Relaxed structures: TaN

In TaN, one Ta atom in 16 (site 1 of 2) was replaced by Mn, In or W. All runs used one cell of 32 atoms, in which the atoms and the lattice relaxed.

Mn substituting for Ta (site 1 of 2) in TaN (P63/mmc), 1 in 16, spin-polarized, relaxed in PBE (Quantum ESPRESSO):
{"group": "P-6m2", "cell": {"a": 5.861, "c": 11.638}, "sites": [["Mn", "1a", 0, 0, 0], ["N", "2h", "1/3", "2/3", 0.3766], ["N", "2i", "2/3", "1/3", 0.1197], ["N", "6n", 0.1708, 0.3416, 0.1236], ["N", "6n", 0.332, 0.166, 0.3775], ["Ta", "1b", 0, 0, 0.5], ["Ta", "2g", 0, 0, 0.2444], ["Ta", "3j", 0.0046, 0.5023, 0], ["Ta", "3k", 0.5001, 0.0001, 0.5], ["Ta", "6n", 0.5008, 0.0016, 0.2493]]}

In substituting for Ta (site 1 of 2) in TaN (P63/mmc), 1 in 16, relaxed in PBE (Quantum ESPRESSO):
{"group": "P-6m2", "cell": {"a": 5.899, "c": 11.771}, "sites": [["In", "1a", 0, 0, 0], ["N", "2h", "1/3", "2/3", 0.3764], ["N", "2i", "2/3", "1/3", 0.1191], ["N", "6n", 0.1747, 0.3494, 0.1358], ["N", "6n", 0.3317, 0.1658, 0.3801], ["Ta", "1b", 0, 0, 0.5], ["Ta", "2g", 0, 0, 0.2525], ["Ta", "3j", 0.0038, 0.5019, 0], ["Ta", "3k", 0.0006, 0.5003, 0.5], ["Ta", "6n", 0.5053, 0.0107, 0.2514]]}

W substituting for Ta (site 1 of 2) in TaN (P63/mmc), 1 in 16, relaxed in PBE (Quantum ESPRESSO):
{"group": "P-6m2", "cell": {"a": 5.855, "c": 11.712}, "sites": [["N", "2h", "1/3", "2/3", 0.3779], ["N", "2i", "2/3", "1/3", 0.121], ["N", "6n", 0.1661, 0.3321, 0.1197], ["N", "6n", 0.3332, 0.1666, 0.3777], ["Ta", "1b", 0, 0, 0.5], ["Ta", "2g", 0, 0, 0.2496], ["Ta", "3j", 0.0006, 0.5003, 0], ["Ta", "3k", 0.5, 0, 0.5], ["Ta", "6n", 0.0004, 0.5002, 0.25], ["W", "1a", 0, 0, 0]]}
